Monoclinic Y8IrZn2 from first principles

The starting structure is a calculated one from the Alexandria database (agm003528059).

We optimised the atoms and lattice with plane-wave r2SCAN in our DFT code, keeping the symmetry. We then ran the hybrid HSE06 (our DFT code) on the result. For comparison we relaxed it with PBEsol (our DFT code) and the machine-learned potential PET-OMat-S.

Computing times, on virtual CPUs of a shared AMD EPYC server
Method | k-points | One run
r2SCAN (our DFT code) | 6×6×5 | 1.8 min on 1 CPU
r2SCAN (VASP) | 6×6×5 | not given
PBEsol (our DFT code) | 6×6×5 | 91 s on 1 CPU
r2SCAN (our DFT code, second run) | 6×6×5 | 92 s on 1 CPU
HSE06 (our DFT code) | 6×6×5 | 1.7 min on 8 CPUs
HSE12s (our DFT code) | 6×6×5 | 83 s on 8 CPUs
PET-OMat-S | n/a | under 1 s on 1 CPU
One run is the wall time to compute the 11-atom cell from scratch, at fixed geometry with those k-points, plus any analysis of its bands, orbitals and charges, which differs between methods.

HSE06 tends to make a metal's bands too wide and its moments too large, so a GGA is often nearer to measurement. The density of states is a broadened average over interpolated bands, and can be 20% or more from the value at the Fermi level itself.

The crystal is monoclinic (C2/m). Its primitive cell in POSCAR format:
Y8IrZn2
1.0
8.8369 -2.556 0.0135
8.8369 2.556 0.0135
-1.7501 0 6.4879
Zn Y Ir
2 8 1
Direct
0.3112 0.3112 0.2669
0.6888 0.6888 0.7331
0.0878 0.0878 0.4341
0.9122 0.9122 0.5659
0.1599 0.1599 0.9679
0.8401 0.8401 0.0321
0.2978 0.2978 0.6757
0.7022 0.7022 0.3243
0.4704 0.4704 0.2091
0.5296 0.5296 0.7909
0 0 0

At 0 K, PBEsol finds no imaginary vibration at the zone centre.

Formation energy (eV/atom): r2SCAN gives −0.343, PBEsol gives −0.288, PET-OMat-S gives −0.305
Volume per atom (Å³): r2SCAN gives 26.65, PBEsol gives 25.50, PET-OMat-S gives 26.63
Bulk modulus (GPa): PBEsol gives 57, PET-OMat-S gives 51
Density of states within 0.4 eV of E_F (states/eV per atom): r2SCAN gives 0.77, HSE06 gives 0.59, PBEsol gives 0.89
Shear modulus (GPa): PBEsol gives 21, PET-OMat-S gives 18
Debye temperature from elasticity (K): PBEsol gives 212, PET-OMat-S gives 194
Highest phonon at Γ (cm⁻¹): PBEsol gives 182, PET-OMat-S gives 177

It has no band gap in r2SCAN, and the states at the Fermi level are mainly Y d. It has none in HSE06 or HSE12s either.